Relaxed structures: Hf3Zr3N4O6

One point defect at a time was put into Hf3Zr3N4O6: O vacancy (site 2 of 6); Zr vacancy (site 3 of 3); Hf vacancy (site 3 of 3). The perfect cell has 32 atoms. Its lattice was held, and the atoms relaxed.

Hf3Zr3N4O6 (Cm), relaxed in r2SCAN:
{"group": "Cm", "cell": {"a": 10.529, "b": 4.045, "c": 10.604, "beta": 90.4}, "sites": [["Hf", "2a", 0.1393, 0, 0.5635], ["Hf", "2a", 0.3085, 0.5, 0.7509], ["Hf", "2a", 0.3523, 0.5, 0.062], ["N", "2a", 0.1969, 0.5, 0.9168], ["N", "2a", 0.2013, 0.5, 0.5741], ["N", "2a", 0.2635, 0.5, 0.2547], ["N", "2a", 0.2971, 0, 0.0735], ["O", "2a", 0.0415, 0, 0.1157], ["O", "2a", 0.0475, 0, 0.39], ["O", "2a", 0.2486, 0, 0.7459], ["O", "2a", 0.3051, 0, 0.4296], ["O", "2a", 0.452, 0.5, 0.8846], ["O", "2a", 0.4594, 0.5, 0.6212], ["Zr", "2a", 0.1405, 0, 0.9394], ["Zr", "2a", 0.1911, 0, 0.2432], ["Zr", "2a", 0.3556, 0.5, 0.4348]]}

A neutral O vacancy (site 2 of 6) in Hf3Zr3N4O6 (Cm), 32-atom cell, relaxed in r2SCAN:
31
Lattice="5.2645 2.0225 -0.0019 -5.2645 6.0675 0.0019 -0.0698 4.045 10.6034" pbc="T T T"
Zr -1.48 4.043 0.642
Zr 3.776 2.024 0.659
N 3.187 4.048 0.884
N -2.086 6.064 0.899
O 0.5 4.049 1.221
O -4.772 6.062 1.232
Hf 1.99 4.051 2.639
Hf -3.284 6.06 2.623
O -2.633 4.044 2.692
O -2.631 8.09 2.686
O 0.395 4.058 4.021
N 3.118 4.04 4.511
N -2.217 6.071 4.501
Hf -1.507 4.049 4.627
Hf -1.524 8.087 4.601
Zr 1.481 4.045 5.998
Zr 1.477 8.088 6.015
O 2.027 6.064 6.064
O -3.232 8.093 6.075
O -0.54 8.077 6.413
O -0.541 4.055 6.466
N 2.444 4.047 7.908
N 2.462 8.087 7.92
Zr 3.213 6.068 8.031
Zr -2.055 8.089 8.019
O 4.774 6.063 9.386
O -0.486 8.094 9.368
N 2.077 6.065 9.834
N -3.182 8.092 9.822
Hf 1.501 8.091 9.941
Hf -3.768 10.111 9.938

A neutral O vacancy (site 2 of 6) in Hf3Zr3N4O6 (Cm), 32-atom cell, relaxed in PBE:
31
Lattice="5.2924 2.0327 -0.002 -5.2924 6.0981 0.002 -0.0703 4.0654 10.6588" pbc="T T T"
Zr -1.49 4.063 0.634
Zr 3.793 2.035 0.656
N 3.203 4.069 0.883
N -2.097 6.094 0.897
O 0.496 4.069 1.227
O -4.804 6.093 1.242
Hf -3.299 6.09 2.634
O -2.645 4.065 2.703
Hf 2.002 4.073 2.651
O -2.641 8.131 2.698
O 0.398 4.08 4.043
N 3.133 4.06 4.538
N -2.233 6.102 4.528
Hf -1.533 8.127 4.63
Hf -1.512 4.07 4.658
Zr 1.493 4.066 6.033
O 2.031 6.095 6.103
O -3.254 8.133 6.112
Zr 1.489 8.128 6.051
O -0.537 8.117 6.448
O -0.539 4.074 6.505
N 2.458 4.068 7.95
N 2.477 8.128 7.961
Zr 3.227 6.099 8.076
Zr -2.07 8.129 8.062
O 4.797 6.095 9.434
O -0.491 8.134 9.413
N 2.089 6.096 9.882
N -3.199 8.133 9.868
Hf 1.512 8.131 9.992
Hf -3.784 10.163 9.99

A neutral Zr vacancy (site 3 of 3) in Hf3Zr3N4O6 (Cm), 32-atom cell, spin-polarized, relaxed in r2SCAN:
31
Lattice="5.2645 2.0225 -0.0019 -5.2645 6.0675 0.0019 -0.0698 4.045 10.6034" pbc="T T T"
Zr 3.826 2.029 0.669
N 3.145 4.074 0.804
N -2.128 6.123 0.816
O 0.702 3.934 1.205
O -4.737 6.132 1.224
Hf 1.964 4.081 2.709
Hf -3.259 6.005 2.69
O -2.554 8.093 2.661
O 2.472 6.058 2.868
O 0.416 8.121 4.003
O 0.407 4.015 4.053
N -2.139 6.072 4.525
Hf -1.514 4.032 4.624
N 3.132 4.029 4.572
Hf -1.489 8.09 4.613
Zr 1.487 4.032 6.014
Zr 1.48 8.093 6.003
O 2.021 6.064 6.063
O -3.256 8.084 6.06
O -0.538 8.059 6.424
O -0.541 4.05 6.488
N 2.436 4.056 7.936
N 2.461 8.072 7.904
Zr 3.226 6.089 8.009
Zr -2.016 8.068 8.043
O -0.458 8.133 9.157
O 4.769 6.081 9.383
N -3.34 8.083 9.796
N 2.095 6.081 9.873
Hf 1.336 8.078 9.929
Hf -3.772 10.126 9.901

A neutral Zr vacancy (site 3 of 3) in Hf3Zr3N4O6 (Cm), 32-atom cell, spin-polarized, relaxed in PBE:
31
Lattice="5.2924 2.0327 -0.002 -5.2924 6.0981 0.002 -0.0703 4.0654 10.6588" pbc="T T T"
Zr 3.834 2.034 0.661
N 3.136 4.056 0.816
N -2.175 6.18 0.812
O 0.69 3.965 1.215
O -4.786 6.111 1.239
Hf 1.989 4.108 2.716
Hf -3.272 6.045 2.693
O -2.568 8.136 2.692
O 2.5 6.096 2.882
O 0.423 8.175 4.029
O 0.412 4.044 4.073
N 3.147 4.055 4.601
N -2.151 6.105 4.556
Hf -1.491 8.134 4.642
Hf -1.517 4.06 4.651
Zr 1.502 4.053 6.04
Zr 1.495 8.137 6.03
O 2.028 6.096 6.105
O -3.276 8.127 6.101
O -0.537 4.071 6.527
O -0.531 8.101 6.46
N 2.487 8.113 7.949
N 2.458 4.075 7.977
Zr 3.247 6.114 8.046
Zr -2.019 8.112 8.089
O -0.451 8.177 9.198
O 4.784 6.115 9.43
N -3.336 8.118 9.83
N 2.077 6.108 9.89
Hf 1.351 8.128 9.987
Hf -3.788 10.158 9.962
